Relaxed structures: Sb3GaSe4Te2

Sheets with different numbers of (100) layers were taken from layered Sb3GaSe4Te2, stacked as in the bulk. Indices refer to the conventional cell of the ordered crystal (Cm). Each sheet stands free in vacuum, and its atoms and in-plane lattice relaxed.

A sheet of Sb3GaSe4Te2 (Cm), 1 layer, relaxed in PBE+D3(BJ):
10
Lattice="4.0273 0 0 0 6.9451 0 0 0 19.8157" pbc="T T F"
Se 2.014 5.997 6.523
Se 0 2.198 6.557
Ga 2.014 1.257 7.83
Sb 0 4.683 7.926
Se 2.014 3.285 9.634
Se 0 0.07 9.656
Sb 0 2.274 11.529
Sb 2.014 5.775 11.474
Te 2.014 1.081 13.334
Te 0 4.621 13.311

A sheet of Sb3GaSe4Te2 (Cm), 2 layers, relaxed in PBE+D3(BJ):
20
Lattice="4.0483 0 0 0 6.9096 0 0 0 29.2843" pbc="T T F"
Se 0 2.595 6.076
Se 2.024 6.267 6.554
Ga 2.024 1.72 7.264
Sb 0 4.868 7.923
Se 2.024 3.14 9.333
Se 0 6.86 9.87
Sb 2.024 5.655 11.517
Sb 0 2.275 11.551
Te 2.024 1.027 13.27
Te 0 4.516 13.473
Se 2.024 3.159 16.137
Se 0 6.899 16.057
Ga 0 2.188 17.415
Sb 2.024 5.619 17.491
Se 2.024 1.072 19.195
Se 0 4.311 19.215
Sb 0 6.763 21.037
Sb 2.024 3.282 21.089
Te 0 2.12 22.9
Te 2.024 5.628 22.864
